Computed properties of VFeP (P63/mmc)

This crystal was built from VFeSb (P63/mmc) by replacing Sb by P.

The geometry is from PBEsol (our DFT code, 420 eV cutoff) under symmetry constraints. Values from the hybrid HSE06 (our DFT code) and the machine-learned potential PET-OMat-S follow a separate relaxation.

Computing times, on virtual CPUs of a shared AMD EPYC server
Method | k-points | One run
PBEsol (our DFT code) | 9×9×7 | 18 s on 1 CPU
r2SCAN (our DFT code) | 9×9×7 | 15 s on 1 CPU
OFR2 (VASP) | 9×9×7 | not given
HSE06 (our DFT code) | 7×7×6 | 44 s on 2 CPUs
HSE12 (our DFT code) | 7×7×6 | 43 s on 2 CPUs
PET-OMat-S | n/a | under 1 s on 1 CPU
PBEsol+DMFT (w2dynamics) | 16×16×10 | not given
One run is the wall time to compute the 6-atom cell from scratch, at fixed geometry with those k-points, plus any analysis of its bands, orbitals and charges, which differs between methods. DMFT's k-points and times are for primitive cells, which can have fewer atoms, and one run covers its bands and all the iterations of its loop.

A machine-learned potential finds that this structure, once disturbed, distorts and gains at least 89 meV per atom. PBEsol: This metal's shear constants change too much with the k-mesh or smearing to give. The properties listed below are for a state with no moment on Fe. The formation energy's elemental references include orthorhombic P. HSE06 tends to make a metal's bands too wide and its moments too large, so a GGA is often nearer to measurement. The density of states is a broadened average over interpolated bands, and can be 20% or more from the value at the Fermi level itself.

The crystal is hexagonal (P63/mmc). Its primitive cell in JSON:
{"lattice_angstrom": [[3.4084, 0.0, -1.9678], [-3.4084, 0.0, -1.9678], [0.0, 4.9027, 0.0]], "species": ["V", "V", "Fe", "Fe", "P", "P"], "fractional": [[0.0, 0.0, 0.0], [0.0, 0.0, 0.5], [0.3333, 0.6667, 0.25], [0.6667, 0.3333, 0.75], [0.3333, 0.6667, 0.75], [0.6667, 0.3333, 0.25]]}

Formation energy (eV/atom): PBEsol gives −0.594, HSE06 gives −0.129, PET-OMat-S gives −0.475
Volume per atom (Å³): PBEsol gives 10.96, HSE06 gives 10.97, PET-OMat-S gives 11.30
Bulk modulus (GPa): PBEsol gives 257, HSE06 gives 260, PET-OMat-S gives 223
Density of states at E_F (states/eV per atom): PBEsol gives 1.10, HSE06 gives 0.46

It has no band gap in PBEsol, and the states at the Fermi level are mainly V d and Fe d. It has none in HSE06 or HSE12 either. Dynamical mean-field theory (PBEsol+DMFT in w2dynamics; U = 6.6 eV and J = 0.82 eV on Fe d; U = 4.9 eV and J = 0.64 eV on V d; a static U of 2 eV on P p) describes the paramagnet at 600 K. Such results depend on U and J, and some true Mott insulators stay metals. The paramagnet is a Fermi liquid. It has a mass enhancement of 1.4 and no large unscreened d moment.

At 0 K, PBEsol finds it unstable, with imaginary vibration at the zone centre (down to 131i cm⁻¹).